Cubic HfTiMoPd from first principles

HfTiMoPd was built from HfTiMoCu (F-43m) by replacing Cu by Pd.

r2SCAN: meta-GGA DFT (our DFT code), gave the structure
HSE06: hybrid DFT (our DFT code), relaxed for itself

Computing times, on virtual CPUs of a shared Intel Xeon server
Method | k-points | One run
r2SCAN (our DFT code) | 10×10×10 | 64 s on 1 CPU
r2SCAN+rVV10 (our DFT code) | 10×10×10 | 38 s on 1 CPU
MS1 (VASP) | 10×10×10 | not given
HSE06 (our DFT code) | 8×8×8 | 87 s on 4 CPUs
One run is the wall time to compute the 4-atom cell from scratch, at fixed geometry with those k-points, plus any analysis of its bands, orbitals and charges, which differs between methods.

The plasma energy is the unscreened one, from the bands' slopes on the Fermi surface, which was sampled on a fine grid of its own, and not on the k-mesh. It is not the plasmon's energy, which is shifted by transitions between bands. Among metals that have been measured, Drude fits to optical data mostly come within 10% of such values for simple and noble metals. They are up to about 40% lower for transition metals and their compounds, and lower still for strongly correlated ones. Spin-orbit coupling can matter with Hf: in tests on metals with 5d elements, it lowered the plasma energy by 5% typically and 17% at most. The resistivity is only the part that phonons cause in a perfect, ordered crystal, by the Boltzmann equation with harmonic phonons and no thermal expansion. In tests, half of 74 compounds measured 1.1 to 2 times r2SCAN's value, or 1.2 to 2.1 times PBEsol's, in part from their defects. A quarter measured more, carbides often several times as much, and a few about a third less than was computed. Spin-orbit coupling is left out, and can matter with Hf: in tests with Ta, W, Re, Ir and Pt, leaving it out put the resistivity 4 to 36% low. HSE06 tends to make a metal's bands too wide and its moments too large, so a GGA is often nearer to measurement.

The crystal is cubic (F-43m). Its primitive cell in fractional coordinates:
a, b, c = 4.549, 4.549, 4.549 Å; α, β, γ = 60°, 60°, 60°
Ti 0.5 0.5 0.5
Pd 0.25 0.25 0.25
Mo 0.75 0.75 0.75
Hf 0 0 0

Formation energy (eV/atom): r2SCAN gives −0.387, HSE06 gives −0.407
Volume per atom (Å³): r2SCAN gives 16.64, HSE06 gives 16.59
Resistivity from phonons at 300 K (mean over directions), in μΩ cm: r2SCAN gives 12.0
Drude plasma energy (mean over directions), in eV: r2SCAN gives 3.39

It has no band gap in r2SCAN. It has none in HSE06 either.

At 0 K, r2SCAN finds no imaginary vibration in a supercell of 256 atoms.